Computed properties of HfVS4 (P21/c)

HfVS4 was modelled from HfVO4 (P21; itself made from VO2 by substitution) by replacing O by S.

PBEsol: plane-wave DFT, gave the structure
r2SCAN: meta-GGA DFT, at the PBEsol geometry

Computing times, on virtual CPUs of a shared Intel Xeon (Granite Rapids) server
Method | k-points | One run
PBEsol | 5×5×5 | 2 min on 4 CPUs
r2SCAN | 5×5×5 | 3.4 min on 2 CPUs
One run is the wall time to compute the 12-atom cell from scratch, at fixed geometry with those k-points, plus any analysis of its bands, orbitals and charges, which differs between methods.

The formation energy's elemental references include the S8 molecule. The density of states is a broadened average over interpolated bands, and can be 20% or more from the value at the Fermi level itself. The spins were started parallel, and another order may lie lower.

data_HfVS4
_symmetry_space_group_name_H-M 'P21/c'
_symmetry_Int_Tables_number 14
_cell_length_a 6.404
_cell_length_b 6.087
_cell_length_c 6.323
_cell_angle_alpha 90
_cell_angle_beta 114.97
_cell_angle_gamma 90
loop_
_atom_site_label
_atom_site_fract_x
_atom_site_fract_y
_atom_site_fract_z
S1 0.1361 0.1442 0.4012
S2 0.6071 0.3384 0.3679
V1 0.5 0 0.5
Hf1 0 0 0

Formation energy (eV/atom): PBEsol gives −1.112
Spin moment per atom (μB): PBEsol gives 0.17, r2SCAN gives 0.17
Volume per atom (Å³): PBEsol gives 18.62
Density of states within 0.4 eV of E_F (states/eV per atom): PBEsol gives 0.44, r2SCAN gives 0.37

It has no band gap in PBEsol, and the states at the Fermi level are mainly V d and S p. The hybrid HSE06 in a DFT program has no result, as its electronic state failed the program's own checks.